Relaxed structures: GeSb2Te4

Sheets with different numbers of (0001) layers were taken from layered GeSb2Te4, stacked as in the bulk. Each sheet stands free in vacuum, and its atoms and in-plane lattice relaxed.

A sheet of GeSb2Te4 (R3m), 1 layer, relaxed in rVV10:
7
Lattice="4.3034 0 0 -2.1517 3.7268 0 0 0 24.1941" pbc="T T F"
Te 0 0 6.435
Sb 0 2.485 8.175
Te 2.152 1.242 10.239
Sb 0 0 12.29
Te 0 2.485 14.05
Ge 2.152 1.242 16.358
Te 0 0 17.777

A sheet of GeSb2Te4 (R3m), 2 layers, relaxed in rVV10:
14
Lattice="4.3263 0 0 -2.1632 3.7467 0 0 0 38.1677" pbc="T T F"
Te 0 0 6.406
Sb 0 2.498 8.125
Te 2.163 1.249 10.19
Sb 0 0 12.211
Te 0 2.498 13.968
Ge 2.163 1.249 16.232
Te 0 0 17.659
Te 0 2.498 20.505
Sb 2.163 1.249 22.247
Te 0 0 24.299
Sb 0 2.498 26.344
Te 2.163 1.249 28.089
Ge 0 0 30.39
Te 0 2.498 31.798
